Relaxed structures: CdCaAsCl

In CdCaAsCl, a fraction x of the As atoms was replaced by P. Every composition used one cell of 16 atoms with 4 of these sites, and the atoms and the lattice relaxed.

Cd2Ca2AsPCl2 (Pmm2), relaxed in PBE (VASP):
{"group": "Pmm2", "cell": {"a": 4.67, "b": 6.028, "c": 8.106}, "sites": [["As", "1c", 0.5, 0, 0.5016], ["Ca", "1b", 0, 0.5, 0.9998], ["Ca", "1d", 0.5, 0.5, 0.4997], ["Cd", "1a", 0, 0, 0.3254], ["Cd", "1c", 0.5, 0, 0.842], ["Cl", "1b", 0, 0.5, 0.3312], ["Cl", "1d", 0.5, 0.5, 0.8343], ["P", "1a", 0, 0, 0.9995]]}

CdCaPCl (P-6m2), relaxed in PBE (VASP):
{"group": "P-6m2", "cell": {"a": 4.635, "c": 5.957}, "sites": [["Ca", "1e", "2/3", "1/3", 0], ["Cd", "1d", "1/3", "2/3", 0.5], ["Cl", "1c", "1/3", "2/3", 0], ["P", "1f", "2/3", "1/3", 0.5]]}
